Relaxed structures: TiCu3O4

Films of TiCu3O4 with (010) faces were cut to different thicknesses. Each has the bulk's composition, and bare surfaces. Indices refer to the conventional cell of the ordered crystal (Cm). The in-plane lattice was held at the bulk's, and all atoms relaxed.

TiCu3O4 (Cm), relaxed in r2SCAN:
{"group": "Cm", "cell": {"a": 11.72, "b": 2.949, "c": 7.263, "beta": 127.61}, "sites": [["Cu", "2a", 0.0009, 0, 0], ["Cu", "2a", 0.1064, 0.5, 0.7569], ["Cu", "2a", 0.4205, 0.5, 0.3588], ["O", "2a", 0.0471, 0, 0.2949], ["O", "2a", 0.2438, 0.5, 0.7124], ["O", "2a", 0.2841, 0.5, 0.4025], ["O", "2a", 0.4784, 0, 0.8193], ["Ti", "2a", 0.2433, 0, 0.5301]]}

TiCu3O4 (Cm), relaxed in PBEsol:
{"group": "Cm", "cell": {"a": 11.692, "b": 2.932, "c": 7.211, "beta": 126.95}, "sites": [["Cu", "2a", 0.1034, 0.5, 0.7516], ["Cu", "2a", 0.4244, 0.5, 0.3652], ["Cu", "2a", 0.4999, 0.5, 0.9993], ["O", "2a", 0.048, 0, 0.2944], ["O", "2a", 0.244, 0.5, 0.7143], ["O", "2a", 0.2857, 0.5, 0.4037], ["O", "2a", 0.4762, 0, 0.8162], ["Ti", "2a", 0.2428, 0, 0.5303]]}

The (010) surface of TiCu3O4 (Cm), 4.4 Å film, relaxed in r2SCAN:
24
Lattice="9.2814 0.035 0 -0.1119 7.2634 0 0 0 15.9321" pbc="T T F"
O 3.837 5.307 5.775
Cu 4.963 6.739 6.171
O 0.464 5.896 6.258
Cu 5.249 4.23 6.508
O 6.005 0.915 6.641
O 6.964 3.602 6.605
Cu 8.31 4.794 6.587
Ti 2.203 5.593 6.62
Cu 4.234 1.133 7.966
O 8.643 1.655 7.966
Ti 6.773 2.017 7.966
Cu 0.539 3.039 7.966
O 4.818 2.986 7.966
O 2.001 4.297 7.966
O 2.611 6.841 7.966
Cu 9.075 7.107 7.966
O 6.005 0.915 9.291
O 6.964 3.602 9.327
Cu 8.31 4.794 9.345
Ti 2.203 5.593 9.312
Cu 5.249 4.23 9.424
O 0.464 5.896 9.674
Cu 4.963 6.739 9.761
O 3.837 5.307 10.157

The (010) surface of TiCu3O4 (Cm), 4.4 Å film, relaxed in PBEsol:
24
Lattice="9.3454 -0.0005 0 -0.1402 7.2093 0 0 0 15.9321" pbc="T T F"
O 3.835 5.231 5.792
Cu 4.956 6.654 6.194
O 0.444 5.858 6.297
Cu 5.254 4.181 6.541
O 6.076 0.85 6.64
O 6.984 3.568 6.619
Cu 8.342 4.743 6.632
Ti 2.202 5.577 6.628
Cu 4.244 1.057 7.966
O 8.701 1.614 7.966
Ti 6.81 1.953 7.966
O 4.857 2.888 7.966
Cu 0.516 3.044 7.966
O 1.995 4.279 7.966
O 2.63 6.829 7.966
Cu 9.146 7.03 7.966
O 6.076 0.85 9.292
O 6.984 3.568 9.313
Cu 8.342 4.743 9.301
Ti 2.202 5.577 9.304
Cu 5.254 4.181 9.391
O 0.444 5.858 9.635
Cu 4.956 6.654 9.738
O 3.835 5.231 10.14

The (010) surface of TiCu3O4 (Cm), 5.9 Å film, relaxed in r2SCAN:
32
Lattice="9.2814 0.035 0 -0.1119 7.2634 0 0 0 17.3981" pbc="T T F"
O 3.718 5.339 6.148
O 6.317 0.716 6.28
Cu 4.969 6.685 6.292
O 6.923 3.655 6.428
O 0.389 5.989 6.512
Cu 5.151 4.205 6.616
Cu 8.286 4.844 6.624
Ti 2.127 5.663 7.082
Ti 6.903 1.976 7.341
O 8.788 1.775 7.465
O 4.89 2.618 7.828
Cu 9.268 0.054 8.021
Cu 0.625 3.085 8.013
Cu 3.815 1.141 8.054
O 2.478 7.038 8.168
O 1.957 4.35 8.345
O 6.654 0.736 9.054
O 7.174 3.424 9.23
Cu 8.399 4.79 9.344
Cu 4.571 3.669 9.377
Cu 5.21 6.734 9.385
O 0.193 6.232 9.57
O 4.091 5.389 9.933
Ti 2.207 5.59 10.057
Ti 6.824 2.049 10.317
Cu 0.566 0.556 10.782
Cu 3.701 1.195 10.774
O 5.086 2.375 10.886
O 2.227 7.269 10.97
Cu 0.384 3.035 11.106
O 1.62 4.331 11.118
O 8.414 1.725 11.25

The (010) surface of TiCu3O4 (Cm), 5.9 Å film, relaxed in PBEsol:
32
Lattice="9.3454 -0.0005 0 -0.1402 7.2093 0 0 0 17.3981" pbc="T T F"
O 3.729 5.263 6.179
O 6.314 0.71 6.308
Cu 4.954 6.622 6.345
O 6.952 3.633 6.453
O 0.391 5.935 6.496
Cu 8.337 4.786 6.645
Cu 5.174 4.166 6.672
Ti 2.126 5.598 7.09
Ti 6.941 1.956 7.365
O 8.826 1.721 7.47
O 4.929 2.58 7.87
Cu 0.013 0.014 7.977
Cu 0.601 3.049 8.032
Cu 3.859 1.106 8.087
O 2.475 6.97 8.184
O 1.943 4.291 8.344
O 6.686 0.686 9.054
O 7.218 3.365 9.214
Cu 8.462 4.71 9.311
Cu 4.615 3.619 9.421
Cu 5.204 6.653 9.366
O 0.186 6.185 9.528
O 4.083 5.326 9.928
Ti 2.198 5.56 10.033
Ti 6.869 1.993 10.308
Cu 0.572 0.562 10.726
Cu 3.734 1.182 10.753
O 2.349 0.029 10.945
O 5.134 2.33 10.902
Cu 0.351 3.018 11.053
O 1.571 4.315 11.09
O 8.472 1.658 11.22

The (010) surface of TiCu3O4 (Cm), 7.3 Å film, relaxed in r2SCAN:
40
Lattice="9.2814 0.035 0 -0.1119 7.2634 0 0 0 18.8642" pbc="T T F"
O 0.571 5.548 5.814
O 3.805 5.308 5.918
Cu 8.369 4.661 6.366
Cu 4.991 6.651 6.355
Cu 5.165 4.172 6.575
Ti 2.116 5.633 6.635
O 6.319 0.625 6.698
O 6.919 3.629 6.654
O 8.72 1.869 7.62
Ti 6.801 1.98 7.743
O 4.82 2.689 7.843
Cu 0.582 3.189 7.938
O 2.299 7.07 7.879
Cu 3.721 1.208 7.958
O 1.927 4.454 8.047
Cu 9.163 0.223 8.233
O 6.595 0.924 9.432
O 6.99 3.36 9.432
Cu 5.285 4.064 9.432
Cu 8.244 4.666 9.432
O 4.078 5.484 9.432
Ti 2.28 5.806 9.432
O 0.149 6.058 9.432
Cu 5.202 6.917 9.432
Cu 9.163 0.223 10.631
O 1.927 4.454 10.817
Cu 3.721 1.208 10.906
Cu 0.582 3.189 10.926
O 4.82 2.689 11.021
O 2.299 7.07 10.985
Ti 6.801 1.98 11.121
O 8.72 1.869 11.244
O 6.319 0.625 12.167
O 6.919 3.629 12.21
Ti 2.116 5.633 12.229
Cu 5.165 4.172 12.29
Cu 8.369 4.661 12.498
Cu 4.991 6.651 12.509
O 3.805 5.308 12.946
O 0.571 5.548 13.05

The (010) surface of TiCu3O4 (Cm), 7.3 Å film, relaxed in PBEsol:
40
Lattice="9.3454 -0.0005 0 -0.1402 7.2093 0 0 0 18.8642" pbc="T T F"
O 0.559 5.484 5.836
O 3.806 5.217 5.955
Cu 8.412 4.616 6.414
Cu 4.96 6.577 6.398
Cu 5.192 4.127 6.612
O 6.316 0.604 6.701
O 6.954 3.593 6.673
Ti 2.109 5.567 6.657
O 8.759 1.824 7.613
Ti 6.844 1.94 7.751
O 4.866 2.646 7.872
O 2.306 7.02 7.875
Cu 3.786 1.16 7.985
Cu 0.548 3.175 7.972
O 1.909 4.413 8.076
Cu 9.218 0.193 8.234
O 6.641 0.881 9.432
O 7.035 3.311 9.432
Cu 5.333 4.031 9.432
Cu 8.294 4.614 9.432
O 4.087 5.402 9.432
Ti 2.303 5.792 9.432
O 0.14 6.033 9.432
Cu 5.213 6.829 9.432
Cu 9.218 0.193 10.63
O 1.909 4.413 10.788
Cu 3.786 1.16 10.879
Cu 0.548 3.175 10.892
O 4.866 2.646 10.992
O 2.306 7.02 10.99
Ti 6.844 1.94 11.113
O 8.759 1.824 11.251
O 6.316 0.604 12.163
O 6.954 3.593 12.191
Ti 2.109 5.567 12.207
Cu 5.192 4.127 12.253
Cu 8.412 4.616 12.45
Cu 4.96 6.577 12.466
O 3.806 5.217 12.909
O 0.559 5.484 13.028
